Relaxed structures: InTe

Sheets with different numbers of (0001) layers were taken from layered InTe, stacked as in the bulk. Each sheet stands free in vacuum, and its atoms and in-plane lattice relaxed.

InTe (P63/mmc), relaxed in LDA (VASP):
{"group": "P6_3/mmc", "cell": {"a": 4.26, "c": 17.295}, "sites": [["In", "4f", "1/3", "2/3", 0.1708], ["Te", "4f", "1/3", "2/3", 0.5908]]}

A sheet of InTe (P63/mmc), 1 layer, relaxed in LDA (VASP):
4
Lattice="4.2466 0 0 -2.1233 3.6777 0 0 0 18.5851" pbc="T T F"
Te 0 2.452 6.544
In 2.123 1.226 7.925
In 2.123 1.226 10.66
Te 0 2.452 12.041

A sheet of InTe (P63/mmc), 2 layers, relaxed in LDA (VASP):
8
Lattice="4.2536 0 0 -2.1268 3.6837 0 0 0 27.3437" pbc="T T F"
Te 0 2.456 6.598
In 2.127 1.228 7.975
In 2.127 1.228 10.713
Te 0 2.456 12.098
Te 2.127 1.228 15.246
In 0 2.456 16.631
In 0 2.456 19.369
Te 2.127 1.228 20.746

A sheet of InTe (P63/mmc), 3 layers, relaxed in LDA (VASP):
12
Lattice="4.2555 0 0 -2.1277 3.6854 0 0 0 36.1024" pbc="T T F"
Te 0 2.457 6.637
In 2.128 1.228 8.013
In 2.128 1.228 10.751
Te 0 2.457 12.137
Te 2.128 1.228 15.296
In 0 2.457 16.681
In 0 2.457 19.422
Te 2.128 1.228 20.807
Te 0 2.457 23.966
In 2.128 1.228 25.351
In 2.128 1.228 28.09
Te 0 2.457 29.465
